Relaxed structures: PbSb4Te7

The amount of Sn in PbSb4Te7 was varied, by putting it in place of one Sb atom (site 1 of 2) in cells of 36 and 12 atoms. In each cell the atoms and the lattice relaxed.

Sn substituting for Sb (site 1 of 2) in PbSb4Te7 (P-3m1), 8.33% Sn, relaxed in rVV10:
{"group": "P31m", "cell": {"a": 7.664, "c": 24.27}, "sites": [["Pb", "3c", 0, 0.6668, 0.5], ["Sb", "1a", 0, 0, 0.3329], ["Sb", "2b", "1/3", "2/3", 0.0843], ["Sb", "2b", "1/3", "2/3", "1/3"], ["Sb", "3c", 0, 0.333, 0.9181], ["Sb", "3c", 0, 0.3331, 0.6668], ["Sn", "1a", 0, 0, 0.0808], ["Te", "1a", 0, 0, 0.5836], ["Te", "1a", 0, 0, 0.8465], ["Te", "2b", "1/3", "2/3", 0.5835], ["Te", "2b", "1/3", "2/3", 0.8474], ["Te", "3c", 0, 0.3338, 0.4164], ["Te", "3c", 0, 0.3372, 0.1531], ["Te", "3c", 0, 0.6644, 0.9986], ["Te", "3c", 0, 0.6667, 0.7362], ["Te", "3c", 0, 0.6676, 0.2638]]}

Sn substituting for Sb (site 1 of 2) in PbSb4Te7 (P-3m1), 25% Sn, relaxed in rVV10:
12
Lattice="2.2072 -3.8229 0 2.2072 3.8229 0 0 0 24.2624" pbc="T T T"
Te 0 0 0.06
Sb 2.207 -1.274 1.995
Te 2.207 1.274 3.739
Te 0 0 6.37
Sb 2.207 -1.274 8.064
Te 2.207 1.274 10.087
Pb 0 0 12.128
Te 2.207 -1.274 14.145
Sb 2.207 1.274 16.186
Te 0 0 17.874
Te 2.207 -1.274 20.564
Sn 2.207 1.274 22.23
